Relaxed structures: Zr3C2

The amount of Si in Zr3C2 was varied, by putting it in place of one C atom (site 1 of 2) in cells of 35, 20 and 10 atoms. In each cell the atoms and the lattice relaxed.

Zr3C2 (R3m), relaxed in r2SCAN (VASP):
{"group": "R3m", "cell": {"a": 3.349, "c": 24.461}, "sites": [["C", "3a", 0, 0, 0.3851], ["C", "3a", 0, 0, 0.503], ["Zr", "3a", 0, 0, 0.0059], ["Zr", "3a", 0, 0, 0.217], ["Zr", "3a", 0, 0, 0.7778]]}

Si substituting for C (site 1 of 2) in Zr3C2 (R3m), 7.14% Si, relaxed in PBE (VASP):
{"group": "R3", "cell": {"a": 8.95, "c": 24.456}, "sites": [["C", "3a", 0, 0, 0.6431], ["C", "9b", 0.0459, 0.2353, 0.1962], ["C", "9b", 0.0466, 0.236, 0.3138], ["C", "9b", 0.1418, 0.7128, 0.6466], ["C", "9b", 0.1429, 0.709, 0.5291], ["Si", "3a", 0, 0, 0.5226], ["Zr", "3a", 0, 0, 0.1499], ["Zr", "3a", 0, 0, 0.3623], ["Zr", "3a", 0, 0, 0.9208], ["Zr", "9b", 0.0418, 0.2371, 0.8157], ["Zr", "9b", 0.0468, 0.2365, 0.0266], ["Zr", "9b", 0.0502, 0.2496, 0.5886], ["Zr", "9b", 0.1147, 0.7201, 0.1442], ["Zr", "9b", 0.144, 0.7143, 0.9215], ["Zr", "9b", 0.1449, 0.7143, 0.3588]]}

Si substituting for C (site 1 of 2) in Zr3C2 (R3m), 7.14% Si, relaxed in PBEsol (CP2K):
{"group": "R3", "cell": {"a": 8.868, "c": 24.193}, "sites": [["C", "3a", 0, 0, 0.6429], ["C", "9b", 0.0459, 0.2353, 0.1964], ["C", "9b", 0.0465, 0.2358, 0.3139], ["C", "9b", 0.1418, 0.7127, 0.6466], ["C", "9b", 0.1428, 0.7089, 0.5293], ["Si", "3a", 0, 0, 0.5222], ["Zr", "3a", 0, 0, 0.1495], ["Zr", "3a", 0, 0, 0.3628], ["Zr", "3a", 0, 0, 0.9208], ["Zr", "9b", 0.0416, 0.237, 0.8154], ["Zr", "9b", 0.0466, 0.2364, 0.027], ["Zr", "9b", 0.0502, 0.2495, 0.5885], ["Zr", "9b", 0.1142, 0.7202, 0.1437], ["Zr", "9b", 0.144, 0.7142, 0.9216], ["Zr", "9b", 0.1451, 0.7141, 0.3591]]}

Si substituting for C (site 1 of 2) in Zr3C2 (R3m), 12.5% Si, relaxed in PBE (VASP):
{"group": "R3m", "cell": {"a": 6.825, "c": 24.499}, "sites": [["C", "3a", 0, 0, 0.5003], ["C", "9b", 0.0005, 0.5003, 0.5047], ["C", "9b", 0.1672, 0.3344, 0.72], ["Si", "3a", 0, 0, 0.384], ["Zr", "3a", 0, 0, 0.0067], ["Zr", "3a", 0, 0, 0.2194], ["Zr", "3a", 0, 0, 0.7783], ["Zr", "9b", 0.0027, 0.5014, 0.2157], ["Zr", "9b", 0.0171, 0.5086, 0.7798], ["Zr", "9b", 0.1841, 0.3682, 0.3354]]}

Si substituting for C (site 1 of 2) in Zr3C2 (R3m), 12.5% Si, relaxed in PBEsol (CP2K):
{"group": "R3m", "cell": {"a": 6.762, "c": 24.232}, "sites": [["C", "3a", 0, 0, 0.5002], ["C", "9b", 0.0002, 0.5001, 0.5047], ["C", "9b", 0.1671, 0.3343, 0.7201], ["Si", "3a", 0, 0, 0.3839], ["Zr", "3a", 0, 0, 0.0063], ["Zr", "3a", 0, 0, 0.2198], ["Zr", "3a", 0, 0, 0.7783], ["Zr", "9b", 0.0026, 0.5013, 0.216], ["Zr", "9b", 0.0172, 0.5086, 0.7799], ["Zr", "9b", 0.1843, 0.3685, 0.335]]}

Si substituting for C (site 1 of 2) in Zr3C2 (R3m), 25% Si, relaxed in PBE (VASP):
10
Lattice="3.3137 0 0 -1.6569 -2.8698 0 0 -1.9132 -17.7791" pbc="T T T"
Zr 0 -3.826 -15.065
C 1.657 -2.87 -13.823
Zr 0 -1.913 -12.506
Si 1.657 -2.87 -10.326
Zr 1.657 -0.957 -8.209
Zr 1.657 -2.87 -5.456
C 0 -1.913 -4.25
Zr 1.657 -0.957 -2.829
C 0 -1.913 -1.382
Zr 1.657 -2.87 -0.233

Si substituting for C (site 1 of 2) in Zr3C2 (R3m), 25% Si, relaxed in r2SCAN (VASP):
10
Lattice="3.3175 0 0 -1.6587 -2.873 0 0 -1.9153 -17.7606" pbc="T T T"
Zr 0 -3.831 -15.043
C 1.659 -2.873 -13.801
Zr 0 -1.915 -12.484
Si 1.659 -2.873 -10.316
Zr 1.659 -0.958 -8.206
Zr 1.659 -2.873 -5.46
C 0 -1.915 -4.251
Zr 1.659 -0.958 -2.835
C 0 -1.915 -1.371
Zr 1.659 -2.873 -0.236

Si substituting for C (site 1 of 2) in Zr3C2 (R3m), 25% Si, relaxed in PBEsol (CP2K):
10
Lattice="3.2817 0 0 -1.6408 -2.842 0 0 -1.8947 -17.6258" pbc="T T T"
Zr 0 -3.789 -14.946
C 1.641 -2.842 -13.708
Zr 0 -1.895 -12.402
Si 1.641 -2.842 -10.233
Zr 1.641 -0.947 -8.125
Zr 1.641 -2.842 -5.413
C 0 -1.895 -4.211
Zr 1.641 -0.947 -2.803
C 0 -1.895 -1.375
Zr 1.641 -2.842 -0.224
